Relaxed structures: SrPdH6

A uniaxial stress strained SrPdH6 along [0001]. Positive strain is tensile. Indices refer to the conventional cell of the ordered crystal (R-3m). The atoms and the rest of the lattice relaxed, so that the only stress is the imposed one.

SrPdH6 (R-3m), relaxed in r2SCAN (our DFT code):
{"group": "R-3m", "cell": {"a": 4.828, "c": 12.329}, "sites": [["H", "18h", 0.0123, 0.5062, 0.0934], ["Pd", "3b", 0, 0, 0.5], ["Sr", "3a", 0, 0, 0]]}

SrPdH6 (R-3m), relaxed in PBEsol (our DFT code):
{"group": "R-3m", "cell": {"a": 4.771, "c": 12.016}, "sites": [["H", "18h", 0.0049, 0.5024, 0.0921], ["Pd", "3b", 0, 0, 0.5], ["Sr", "3a", 0, 0, 0]]}

SrPdH6 (R-3m), relaxed in OFR2 (VASP):
{"group": "R-3m", "cell": {"a": 4.774, "c": 12.167}, "sites": [["H", "18h", 0.0071, 0.5035, 0.0928], ["Pd", "3b", 0, 0, 0.5], ["Sr", "3a", 0, 0, 0]]}

SrPdH6 (R-3m), relaxed in WC (SIESTA):
{"group": "R-3m", "cell": {"a": 4.755, "c": 11.96}, "sites": [["H", "18h", 0.0022, 0.5011, 0.0921], ["Pd", "3b", 0, 0, 0.5], ["Sr", "3a", 0, 0, 0]]}

SrPdH6 (R-3m), -0.75% uniaxial strain along [0001], relaxed in r2SCAN (our DFT code):
{"group": "R-3m", "cell": {"a": 4.836, "c": 12.236}, "sites": [["H", "18h", 0.0125, 0.5063, 0.0931], ["Pd", "3b", 0, 0, 0.5], ["Sr", "3a", 0, 0, 0]]}

SrPdH6 (R-3m), -0.75% uniaxial strain along [0001], relaxed in PBEsol (our DFT code):
{"group": "R-3m", "cell": {"a": 4.779, "c": 11.926}, "sites": [["H", "18h", 0.0052, 0.5026, 0.0917], ["Pd", "3b", 0, 0, 0.5], ["Sr", "3a", 0, 0, 0]]}

SrPdH6 (R-3m), -0.75% uniaxial strain along [0001], relaxed in OFR2 (VASP):
{"group": "R-3m", "cell": {"a": 4.782, "c": 12.077}, "sites": [["H", "18h", 0.0073, 0.5036, 0.0924], ["Pd", "3b", 0, 0, 0.5], ["Sr", "3a", 0, 0, 0]]}

SrPdH6 (R-3m), -0.75% uniaxial strain along [0001], relaxed in WC (SIESTA):
{"group": "R-3m", "cell": {"a": 4.763, "c": 11.869}, "sites": [["H", "18h", 0.0026, 0.5013, 0.0916], ["Pd", "3b", 0, 0, 0.5], ["Sr", "3a", 0, 0, 0]]}

SrPdH6 (R-3m), -1.5% uniaxial strain along [0001], relaxed in r2SCAN (our DFT code):
{"group": "R-3m", "cell": {"a": 4.844, "c": 12.144}, "sites": [["H", "18h", 0.0128, 0.5064, 0.0927], ["Pd", "3b", 0, 0, 0.5], ["Sr", "3a", 0, 0, 0]]}

SrPdH6 (R-3m), -1.5% uniaxial strain along [0001], relaxed in PBEsol (our DFT code):
{"group": "R-3m", "cell": {"a": 4.788, "c": 11.836}, "sites": [["H", "18h", 0.0056, 0.5028, 0.0912], ["Pd", "3b", 0, 0, 0.5], ["Sr", "3a", 0, 0, 0]]}

SrPdH6 (R-3m), -1.5% uniaxial strain along [0001], relaxed in OFR2 (VASP):
{"group": "R-3m", "cell": {"a": 4.79, "c": 11.986}, "sites": [["H", "18h", 0.0075, 0.5038, 0.092], ["Pd", "3b", 0, 0, 0.5], ["Sr", "3a", 0, 0, 0]]}

SrPdH6 (R-3m), -1.5% uniaxial strain along [0001], relaxed in WC (SIESTA):
{"group": "R-3m", "cell": {"a": 4.773, "c": 11.78}, "sites": [["H", "18h", 0.0031, 0.5015, 0.0911], ["Pd", "3b", 0, 0, 0.5], ["Sr", "3a", 0, 0, 0]]}

SrPdH6 (R-3m), -2.25% uniaxial strain along [0001], relaxed in r2SCAN (our DFT code):
{"group": "R-3m", "cell": {"a": 4.852, "c": 12.051}, "sites": [["H", "18h", 0.0131, 0.5065, 0.0923], ["Pd", "3b", 0, 0, 0.5], ["Sr", "3a", 0, 0, 0]]}

SrPdH6 (R-3m), -2.25% uniaxial strain along [0001], relaxed in PBEsol (our DFT code):
{"group": "R-3m", "cell": {"a": 4.797, "c": 11.746}, "sites": [["H", "18h", 0.0059, 0.503, 0.0908], ["Pd", "3b", 0, 0, 0.5], ["Sr", "3a", 0, 0, 0]]}

SrPdH6 (R-3m), -2.25% uniaxial strain along [0001], relaxed in OFR2 (VASP):
{"group": "R-3m", "cell": {"a": 4.798, "c": 11.895}, "sites": [["H", "18h", 0.0077, 0.5039, 0.0916], ["Pd", "3b", 0, 0, 0.5], ["Sr", "3a", 0, 0, 0]]}

SrPdH6 (R-3m), -2.25% uniaxial strain along [0001], relaxed in WC (SIESTA):
{"group": "R-3m", "cell": {"a": 4.783, "c": 11.69}, "sites": [["H", "18h", 0.0035, 0.5018, 0.0906], ["Pd", "3b", 0, 0, 0.5], ["Sr", "3a", 0, 0, 0]]}

SrPdH6 (R-3m), -2.25% uniaxial strain along [0001], other dimensions held, relaxed in r2SCAN (our DFT code):
{"group": "R-3m", "cell": {"a": 4.827, "c": 12.051}, "sites": [["H", "18h", 0.0111, 0.5056, 0.0926], ["Pd", "3b", 0, 0, 0.5], ["Sr", "3a", 0, 0, 0]]}

SrPdH6 (R-3m), -2.25% uniaxial strain along [0001], other dimensions held, relaxed in PBEsol (our DFT code):
{"group": "R-3m", "cell": {"a": 4.771, "c": 11.746}, "sites": [["H", "18h", 0.0039, 0.502, 0.091], ["Pd", "3b", 0, 0, 0.5], ["Sr", "3a", 0, 0, 0]]}

SrPdH6 (R-3m), -2.25% uniaxial strain along [0001], other dimensions held, relaxed in OFR2 (VASP):
{"group": "R-3m", "cell": {"a": 4.774, "c": 11.895}, "sites": [["H", "18h", 0.006, 0.503, 0.0918], ["Pd", "3b", 0, 0, 0.5], ["Sr", "3a", 0, 0, 0]]}

SrPdH6 (R-3m), -2.25% uniaxial strain along [0001], other dimensions held, relaxed in WC (SIESTA):
{"group": "R-3m", "cell": {"a": 4.754, "c": 11.69}, "sites": [["H", "18h", 0.0013, 0.5007, 0.0909], ["Pd", "3b", 0, 0, 0.5], ["Sr", "3a", 0, 0, 0]]}
